Crystal record: Sb2FeGaO6 (R3)

The starting structure is that of BiFeO3 (R3c), with half of the Fe replaced by Ga and Bi replaced by Sb in one ordered arrangement.

Structure relaxed by PBEsol in the program VASP. Also run on that structure: the hybrid HSE06 (VASP). Relaxed separately: the machine-learned potential PET-OMat-S.

Computing times, on virtual CPUs of a shared server
Method | k-points | One run
PBEsol (VASP) | 6×6×6 | 5.1 min on 2 CPUs
r2SCAN (VASP) | 6×6×6 | 5.5 min on 12 CPUs
HSE06 (VASP) | 3×3×3 | 7.5 min on 16 CPUs
PET-OMat-S | n/a | under 1 s on 1 CPU
One run is the wall time to compute the 10-atom cell from scratch, at fixed geometry with those k-points, plus any analysis of its bands, orbitals and charges, which differs between methods.

A machine-learned potential finds that this structure, once disturbed, distorts and gains at least 19 meV per atom. The spins were started parallel, and another order may lie lower.

The crystal is trigonal (R3). Its primitive cell in extended XYZ format, in Å:
10
Lattice="-2.7773 1.6035 -4.6586 2.7773 1.6035 -4.6586 0 -3.207 -4.6586" pbc="T T T"
O 2.469 0.105 -6.241
O -1.325 2.086 -6.241
O -1.144 -2.19 -6.241
O 1.131 0.992 -8.583
O -1.424 0.484 -8.583
O 0.293 -1.475 -8.583
Fe 0 0 -3.153
Ga 0 0 -10.091
Sb 0 0 -7.141
Sb 0 0 -0.186

Property | Method and value
Band gap (eV) | PBEsol gives 0.66, HSE06 gives 2.77
Formation energy (eV/atom) | PBEsol gives −1.421
Spin moment per atom (μB) | PBEsol gives 0.50, HSE06 gives 0.50
Volume per atom (Å³) | PBEsol gives 12.45, PET-OMat-S gives 13.38
Harmonic-mean electron mass (m_e) | PBEsol gives 7.569

In PBEsol the valence edge is mainly O p and Fe d; the conduction edge is mainly Fe d. In Quantum ESPRESSO, PBEsol gives a band gap of 0.77 eV and a harmonic-mean electron mass of 5.413 m_e. Local-orbital PBE in the program CP2K disagrees on the harmonic-mean electron mass, giving 5.099 m_e.

At 0 K, PET-OMat-S finds it unstable against strain.